Relaxed structures: GaS

In GaS, one Ga atom in 14 was replaced by Zn or In. All runs used one cell of 28 atoms, in which the atoms and the lattice relaxed.

Zn substituting for Ga in GaS (R-3m), 1 in 14, relaxed in PBE+D3(BJ) (GPAW):
{"group": "R3", "cell": {"a": 9.623, "c": 22.632}, "sites": [["Ga", "3a", 0, 0, 0.9505], ["Ga", "9b", 0.0467, 0.8094, 0.6123], ["Ga", "9b", 0.048, 0.8103, 0.7206], ["Ga", "9b", 0.1407, 0.4285, 0.0539], ["Ga", "9b", 0.1431, 0.4297, 0.9456], ["S", "3a", 0, 0, 0.2306], ["S", "3a", 0, 0, 0.768], ["S", "9b", 0.0452, 0.8078, 0.4342], ["S", "9b", 0.0478, 0.8106, 0.8994], ["S", "9b", 0.1397, 0.424, 0.767], ["S", "9b", 0.1424, 0.4286, 0.2311], ["Zn", "3a", 0, 0, 0.0592]]}

In substituting for Ga in GaS (R-3m), 1 in 14, relaxed in PBE+D3(BJ) (GPAW):
{"group": "R3", "cell": {"a": 9.618, "c": 23.199}, "sites": [["Ga", "3a", 0, 0, 0.0586], ["Ga", "9b", 0.0442, 0.2373, 0.6137], ["Ga", "9b", 0.0477, 0.2395, 0.7196], ["Ga", "9b", 0.1424, 0.7149, 0.0528], ["Ga", "9b", 0.1428, 0.7143, 0.9469], ["In", "3a", 0, 0, 0.9471], ["S", "3a", 0, 0, 0.2343], ["S", "3a", 0, 0, 0.7656], ["S", "9b", 0.0476, 0.2373, 0.4329], ["S", "9b", 0.0506, 0.252, 0.8964], ["S", "9b", 0.14, 0.7149, 0.7685], ["S", "9b", 0.141, 0.7106, 0.234]]}
